Crystal record: MgVCrO4 (C2/c)

The starting structure is Materials Project mp-1221990.

Method
VASP relaxed the atoms and the lattice in PBE+U, with PBE PAW potentials (O, Mg, V_pv, Cr_pv), a 520 eV cutoff, Gaussian smearing of 0.05 eV, U = 3.25 eV on V d, U = 3.7 eV on Cr d and 5×5×5 k-points along the computed cell's own vectors. r2SCAN was run once at that geometry, with no U, from the same starting spins. Its potential for Cr has the 3p shell in the core. The spins are collinear and spin–orbit coupling is left out, so no moment has an orbital part. An atom's moment is the part within a sphere round it, so the atoms' moments needn't add up to the cell's. In a test, such moments on V to Ni lay typically 0.2 to 0.4 μB from measured ordered moments. In a test, a search of spin orders like the one below ended with antiparallel spins for three in four known antiferromagnets, and with parallel ones for seven in eight ferromagnets.

Computing times, on virtual CPUs of a shared Intel Xeon server
Method | k-points | Work | Runs | Total CPU time
PBE+U (VASP) | 5×5×5 | 1 cell of 14 atoms, relaxed | 8 | 6.3 h
r2SCAN (VASP) | 5×5×5 | 1 cell of 14 atoms, fixed geometry | 1 | 81 min
A total includes any relaxation, mostly from another method's geometry, and further runs for band edges, spin states, other properties or references, whose cells and meshes can differ.

The relaxed crystal lies within 0.1 Å of the higher symmetry Imma. In a test of crystals so near a higher symmetry, about one in twenty had stopped over 1 meV per atom short of its minimum. The PBE+U formation energy is against the pure elements, each relaxed by the same method but with no U on V or Cr. It includes the fitted corrections of Wang et al. (2021) that the Materials Project uses: −0.687 eV for each O, −1.700 eV for each V and −1.999 eV for each Cr. In a test on known compounds, such values lay typically 0.05 eV per atom from measured enthalpies, and over 0.18 in one case of ten. It doesn't show whether the crystal is stable against other compounds.

Results
Net spin moment of the 14-atom cell: PBE+U gives 0.00 μB, r2SCAN gives 0.00 μB
Formation energy: PBE+U gives −2.678 eV/atom
Volume: PBE+U gives 11.04 Å³ per atom

In PBE+U the state given has antiparallel spins that cancel, and a gap at the computed k-points. Its spins started with sizes of 3 μB on V and 4 μB on Cr. The crystal was first relaxed from a start with parallel spins, and two other patterns of signs were then tried at that geometry. The lower lay 195 meV per atom of Cr or V below the first state, so it was relaxed in its turn and is the one given. The first had parallel spins, with a net moment of 10.00 μB for this cell. An order that wasn't tried may lie lower. The relaxation kept the symmetry of the atoms and their starting spins. Any distortions of under 0.02 Å were then averaged out. The crystal started in the space group Imma and ended in C2/c. That change may belong to this one state at 0 K, and need not be seen in a sample.

Structure
The crystal is monoclinic (C2/c). Its 14-atom cell in POSCAR format:
MgVCrO4
1.0
-3.0178 3.0108 4.2594
3.0178 -3.0108 4.2594
3.0129 3.006 -4.2594
O Mg V Cr
8 2 2 2
Direct
0.2589 0.2374 0.4787
0.2586 0.7802 0.0213
0.7411 0.7626 0.5213
0.7413 0.2198 0.9787
0.2564 0.2422 0.022
0.7203 0.2345 0.478
0.7436 0.7578 0.978
0.2797 0.7655 0.522
0.1236 0.3736 0.75
0.8764 0.6264 0.25
0.5 0 0
0.5 0.5 0.5
0.5 0 0.5
0 0 0

Spin moments in μB, in the same order of atoms:
PBE+U: 0.00 0.00 0.00 0.00 0.01 −0.01 0.01 −0.01 0.00 0.00 1.87 −1.87 2.92 −2.92
r2SCAN: 0.00 0.00 0.00 0.00 0.01 −0.01 0.01 −0.01 0.00 0.00 1.80 −1.80 2.84 −2.84